Relaxed structures: In3AlNSb3

Biaxial strain was applied to In3AlNSb3 in the (001) plane. Positive strain is tensile. Indices refer to the conventional cell of the ordered crystal (Pmm2). The atoms and the rest of the lattice relaxed, so that the only stress is the imposed one.

In3AlNSb3 (Pmm2), -1% biaxial strain in the (001) plane, relaxed in PBE (Quantum ESPRESSO):
{"group": "Pmm2", "cell": {"a": 4.261, "b": 4.313, "c": 12.431}, "sites": [["Al", "1a", 0, 0, 0.4829], ["In", "1a", 0, 0, 0.0525], ["In", "1d", 0.5, 0.5, 0.2089], ["In", "1d", 0.5, 0.5, 0.7591], ["N", "1b", 0, 0.5, 0.1293], ["Sb", "1b", 0, 0.5, 0.6098], ["Sb", "1c", 0.5, 0, 0.3561], ["Sb", "1c", 0.5, 0, 0.9013]]}

In3AlNSb3 (Pmm2), -0.5% biaxial strain in the (001) plane, relaxed in PBE (Quantum ESPRESSO):
{"group": "Pmm2", "cell": {"a": 4.283, "b": 4.334, "c": 12.353}, "sites": [["Al", "1a", 0, 0, 0.4828], ["In", "1a", 0, 0, 0.0526], ["In", "1d", 0.5, 0.5, 0.2086], ["In", "1d", 0.5, 0.5, 0.7593], ["N", "1b", 0, 0.5, 0.1293], ["Sb", "1b", 0, 0.5, 0.6098], ["Sb", "1c", 0.5, 0, 0.3558], ["Sb", "1c", 0.5, 0, 0.9018]]}

In3AlNSb3 (Pmm2), +0.5% biaxial strain in the (001) plane, relaxed in PBE (Quantum ESPRESSO):
{"group": "Pmm2", "cell": {"a": 4.326, "b": 4.378, "c": 12.201}, "sites": [["Al", "1a", 0, 0, 0.4827], ["In", "1a", 0, 0, 0.0527], ["In", "1d", 0.5, 0.5, 0.208], ["In", "1d", 0.5, 0.5, 0.7596], ["N", "1b", 0, 0.5, 0.1293], ["Sb", "1b", 0, 0.5, 0.61], ["Sb", "1c", 0.5, 0, 0.3554], ["Sb", "1c", 0.5, 0, 0.9024]]}

In3AlNSb3 (Pmm2), +1% biaxial strain in the (001) plane, relaxed in PBE (Quantum ESPRESSO):
{"group": "Pmm2", "cell": {"a": 4.347, "b": 4.4, "c": 12.125}, "sites": [["Al", "1a", 0, 0, 0.4826], ["In", "1a", 0, 0, 0.0529], ["In", "1d", 0.5, 0.5, 0.2076], ["In", "1d", 0.5, 0.5, 0.7597], ["N", "1b", 0, 0.5, 0.1293], ["Sb", "1b", 0, 0.5, 0.61], ["Sb", "1c", 0.5, 0, 0.3551], ["Sb", "1c", 0.5, 0, 0.9028]]}

In3AlNSb3 (Pmm2), +1% biaxial strain in the (001) plane, other dimensions held, relaxed in PBE (Quantum ESPRESSO):
{"group": "Pmm2", "cell": {"a": 4.347, "b": 4.4, "c": 12.277}, "sites": [["Al", "1a", 0, 0, 0.4828], ["In", "1a", 0, 0, 0.0523], ["In", "1d", 0.5, 0.5, 0.2084], ["In", "1d", 0.5, 0.5, 0.7595], ["N", "1b", 0, 0.5, 0.1293], ["Sb", "1b", 0, 0.5, 0.61], ["Sb", "1c", 0.5, 0, 0.3556], ["Sb", "1c", 0.5, 0, 0.9021]]}
